Relaxed structures: Fe5CoNi4

The outermost plane of Fe on both faces of a (110) film of Fe5CoNi4 was replaced by Mn, Pd or Pt. The film has 20 atoms in its cell. They relaxed, at the in-plane lattice that an earlier step gave it.

A (110) film of Fe5CoNi4, about 8 Å thick ({310} on the underlying tetragonal axes), spin-polarized, relaxed in PBEsol:
20
Lattice="3.4912 0 0 0 7.8533 0 0 0 20.0593" pbc="T T F"
Fe 0 0.843 6.62
Ni 1.746 4.695 6.618
Ni 1.746 2.392 7.318
Fe 0 6.259 7.276
Co 1.746 7.826 7.964
Fe 0 3.935 8.094
Fe 0 1.588 8.851
Ni 1.746 5.486 8.875
Fe 0 7.069 9.592
Ni 1.746 3.148 9.682
Ni 1.746 0.778 10.377
Fe 0 4.711 10.467
Fe 0 2.339 11.208
Ni 1.746 6.294 11.184
Fe 0 7.844 11.966
Co 1.746 3.954 12.095
Ni 1.746 1.535 12.741
Fe 0 5.521 12.783
Fe 0 3.084 13.44
Ni 1.746 7.085 13.441

A (110) film of Fe5CoNi4, about 8 Å thick ({310} on the underlying tetragonal axes), spin-polarized, relaxed in r2SCAN:
20
Lattice="3.4912 0 0 0 7.8533 0 0 0 20.0593" pbc="T T F"
Fe 0 1.087 6.437
Ni 1.746 4.798 6.511
Fe 0 6.374 7.101
Ni 1.746 2.465 7.25
Co 1.746 0.003 7.852
Fe 0 3.963 7.952
Fe 0 1.574 8.814
Ni 1.746 5.504 8.818
Ni 1.746 3.169 9.649
Fe 0 7.057 9.607
Ni 1.746 0.758 10.411
Fe 0 4.723 10.452
Fe 0 2.352 11.245
Ni 1.746 6.276 11.241
Fe 0 7.817 12.107
Co 1.746 3.924 12.208
Ni 1.746 1.462 12.809
Fe 0 5.406 12.959
Ni 1.746 6.982 13.548
Fe 0 2.839 13.622

A (110) film of Fe5CoNi4, about 8 Å thick ({310} on the underlying tetragonal axes), with Mn for the outermost Fe, spin-polarized, relaxed in PBEsol:
20
Lattice="3.4912 0 0 0 7.8533 0 0 0 19.8229" pbc="T T F"
Mn 0 0.941 6.289
Ni 1.746 4.726 6.501
Ni 1.746 2.428 7.201
Fe 0 6.295 7.191
Co 1.746 7.84 7.841
Fe 0 3.943 7.975
Fe 0 1.596 8.738
Ni 1.746 5.489 8.761
Fe 0 7.074 9.482
Ni 1.746 3.147 9.568
Ni 1.746 0.78 10.255
Fe 0 4.706 10.341
Fe 0 2.331 11.085
Ni 1.746 6.291 11.062
Fe 0 7.836 11.848
Co 1.746 3.94 11.982
Ni 1.746 1.498 12.622
Fe 0 5.485 12.631
Ni 1.746 7.054 13.322
Mn 0 2.985 13.534

A (110) film of Fe5CoNi4, about 8 Å thick ({310} on the underlying tetragonal axes), with Mn for the outermost Fe, spin-polarized, relaxed in r2SCAN:
20
Lattice="3.4912 0 0 0 7.8533 0 0 0 19.8229" pbc="T T F"
Mn 0 1.078 6.034
Ni 1.746 4.781 6.395
Fe 0 6.329 7.029
Ni 1.746 2.457 7.123
Co 1.746 7.845 7.709
Fe 0 3.921 7.856
Fe 0 1.557 8.657
Ni 1.746 5.489 8.712
Fe 0 7.073 9.475
Ni 1.746 3.146 9.556
Ni 1.746 0.78 10.267
Fe 0 4.707 10.348
Ni 1.746 6.291 11.111
Fe 0 2.37 11.166
Fe 0 0.006 11.967
Co 1.746 3.935 12.114
Ni 1.746 1.469 12.7
Fe 0 5.451 12.794
Ni 1.746 6.999 13.428
Mn 0 2.849 13.788

A (110) film of Fe5CoNi4, about 8 Å thick ({310} on the underlying tetragonal axes), with Pd for the outermost Fe, spin-polarized, relaxed in PBEsol:
20
Lattice="3.4912 0 0 0 7.8533 0 0 0 19.8229" pbc="T T F"
Pd 0 0.838 6.222
Ni 1.746 4.755 6.511
Ni 1.746 2.401 7.222
Fe 0 6.329 7.157
Co 1.746 0 7.873
Fe 0 3.92 7.938
Fe 0 1.553 8.682
Ni 1.746 5.502 8.757
Ni 1.746 3.142 9.545
Fe 0 7.073 9.502
Ni 1.746 0.785 10.278
Fe 0 4.707 10.321
Fe 0 2.374 11.141
Ni 1.746 6.278 11.066
Fe 0 0.006 11.885
Co 1.746 3.926 11.95
Ni 1.746 1.526 12.601
Fe 0 5.45 12.666
Ni 1.746 7.025 13.312
Pd 0 3.089 13.601

A (110) film of Fe5CoNi4, about 8 Å thick ({310} on the underlying tetragonal axes), with Pd for the outermost Fe, spin-polarized, relaxed in r2SCAN:
20
Lattice="3.4912 0 0 0 7.8533 0 0 0 19.8229" pbc="T T F"
Pd 0 0.902 6.087
Ni 1.746 4.811 6.426
Fe 0 6.382 7.031
Ni 1.746 2.404 7.176
Co 1.746 0.003 7.753
Fe 0 3.913 7.828
Fe 0 1.527 8.67
Ni 1.746 5.511 8.711
Ni 1.746 3.15 9.527
Fe 0 7.079 9.5
Ni 1.746 0.776 10.295
Fe 0 4.701 10.323
Ni 1.746 6.269 11.111
Fe 0 2.399 11.153
Fe 0 0.014 11.995
Co 1.746 3.923 12.07
Ni 1.746 1.523 12.647
Fe 0 5.398 12.792
Ni 1.746 6.969 13.397
Pd 0 3.024 13.736

A (110) film of Fe5CoNi4, about 8 Å thick ({310} on the underlying tetragonal axes), with Pt for the outermost Fe, spin-polarized, relaxed in PBEsol:
20
Lattice="3.4912 0 0 0 7.8533 0 0 0 19.8229" pbc="T T F"
Pt 0 0.845 6.273
Ni 1.746 4.758 6.509
Fe 0 6.343 7.124
Ni 1.746 2.4 7.206
Fe 0 3.933 7.929
Co 1.746 7.836 7.872
Fe 0 1.564 8.692
Ni 1.746 5.505 8.754
Ni 1.746 3.144 9.542
Fe 0 7.073 9.507
Ni 1.746 0.782 10.281
Fe 0 4.707 10.315
Fe 0 2.362 11.131
Ni 1.746 6.275 11.069
Fe 0 7.847 11.893
Co 1.746 3.944 11.951
Ni 1.746 1.526 12.617
Fe 0 5.437 12.699
Ni 1.746 7.022 13.314
Pt 0 3.082 13.55

A (110) film of Fe5CoNi4, about 8 Å thick ({310} on the underlying tetragonal axes), with Pt for the outermost Fe, spin-polarized, relaxed in r2SCAN:
20
Lattice="3.4912 0 0 0 7.8533 0 0 0 19.8229" pbc="T T F"
Pt 0 0.912 6.15
Ni 1.746 4.813 6.419
Fe 0 6.395 6.996
Ni 1.746 2.416 7.166
Fe 0 3.936 7.823
Co 1.746 7.844 7.762
Fe 0 1.541 8.671
Ni 1.746 5.513 8.708
Ni 1.746 3.153 9.527
Fe 0 7.073 9.501
Ni 1.746 0.774 10.296
Fe 0 4.707 10.321
Ni 1.746 6.267 11.115
Fe 0 2.385 11.152
Fe 0 7.844 12
Co 1.746 3.936 12.061
Ni 1.746 1.511 12.657
Fe 0 5.385 12.827
Ni 1.746 6.967 13.404
Pt 0 3.014 13.673
